Relaxed structures: CaZn2Ge2

In CaZn2Ge2, every Ge atom was replaced by Si, Ga or Pb. Each began in the structure of CaZn2Ge2, and the atoms and the lattice relaxed within its symmetry.

CaZn2Pb2 (P4/nmm), held on the lattice of CaZn2Ge2, relaxed in PBEsol (GPAW):
{"group": "P4/nmm", "origin": 2, "cell": {"a": 4.226, "c": 10.55}, "sites": [["Ca", "2c", 0.25, 0.25, 0.2549], ["Pb", "2a", 0.25, 0.75, 0], ["Pb", "2c", 0.25, 0.25, 0.636], ["Zn", "2b", 0.25, 0.75, 0.5], ["Zn", "2c", 0.25, 0.25, 0.8601]]}
